Relaxed structures: Ti2Ag

Biaxial strain was applied to Ti2Ag in the (001) plane. Positive strain is tensile. The atoms and the rest of the lattice relaxed, so that the only stress is the imposed one.

Ti2Ag (I4/mmm), -1% biaxial strain in the (001) plane, relaxed in PBEsol (ABINIT):
{"group": "I4/mmm", "cell": {"a": 2.87, "c": 12.044}, "sites": [["Ag", "2a", 0, 0, 0], ["Ti", "4e", 0, 0, 0.3282]]}

Ti2Ag (I4/mmm), -1% biaxial strain in the (001) plane, relaxed in r2SCAN (VASP):
{"group": "I4/mmm", "cell": {"a": 2.908, "c": 12.075}, "sites": [["Ag", "2a", 0, 0, 0], ["Ti", "4e", 0, 0, 0.328]]}

Ti2Ag (I4/mmm), -1% biaxial strain in the (001) plane, relaxed in rev-vdW-DF2 (CP2K):
{"group": "I4/mmm", "cell": {"a": 2.891, "c": 12.192}, "sites": [["Ag", "2a", 0, 0, 0], ["Ti", "4e", 0, 0, 0.3272]]}

Ti2Ag (I4/mmm), +1% biaxial strain in the (001) plane, relaxed in PBEsol (ABINIT):
{"group": "I4/mmm", "cell": {"a": 2.928, "c": 11.696}, "sites": [["Ag", "2a", 0, 0, 0], ["Ti", "4e", 0, 0, 0.3287]]}

Ti2Ag (I4/mmm), +1% biaxial strain in the (001) plane, relaxed in r2SCAN (VASP):
{"group": "I4/mmm", "cell": {"a": 2.967, "c": 11.716}, "sites": [["Ag", "2a", 0, 0, 0], ["Ti", "4e", 0, 0, 0.3287]]}

Ti2Ag (I4/mmm), +1% biaxial strain in the (001) plane, relaxed in rev-vdW-DF2 (CP2K):
{"group": "I4/mmm", "cell": {"a": 2.95, "c": 11.84}, "sites": [["Ag", "2a", 0, 0, 0], ["Ti", "4e", 0, 0, 0.3277]]}

Ti2Ag (I4/mmm), +2% biaxial strain in the (001) plane, relaxed in PBEsol (ABINIT):
{"group": "I4/mmm", "cell": {"a": 2.957, "c": 11.517}, "sites": [["Ag", "2a", 0, 0, 0], ["Ti", "4e", 0, 0, 0.329]]}

Ti2Ag (I4/mmm), +2% biaxial strain in the (001) plane, relaxed in r2SCAN (VASP):
{"group": "I4/mmm", "cell": {"a": 2.997, "c": 11.545}, "sites": [["Ag", "2a", 0, 0, 0], ["Ti", "4e", 0, 0, 0.329]]}

Ti2Ag (I4/mmm), +2% biaxial strain in the (001) plane, relaxed in rev-vdW-DF2 (CP2K):
{"group": "I4/mmm", "cell": {"a": 2.979, "c": 11.66}, "sites": [["Ag", "2a", 0, 0, 0], ["Ti", "4e", 0, 0, 0.328]]}

Ti2Ag (I4/mmm), +2% biaxial strain in the (001) plane, other dimensions held, relaxed in PBEsol (ABINIT) (doubtful):
{"group": "I4/mmm", "cell": {"a": 2.957, "c": 11.874}, "sites": [["Ag", "2a", 0, 0, 0], ["Ti", "4e", 0, 0, 0.3282]]}

Ti2Ag (I4/mmm), +2% biaxial strain in the (001) plane, other dimensions held, relaxed in r2SCAN (VASP):
{"group": "I4/mmm", "cell": {"a": 2.997, "c": 11.893}, "sites": [["Ag", "2a", 0, 0, 0], ["Ti", "4e", 0, 0, 0.3281]]}

Ti2Ag (I4/mmm), +2% biaxial strain in the (001) plane, other dimensions held, relaxed in rev-vdW-DF2 (CP2K):
{"group": "I4/mmm", "cell": {"a": 2.979, "c": 12.011}, "sites": [["Ag", "2a", 0, 0, 0], ["Ti", "4e", 0, 0, 0.3271]]}
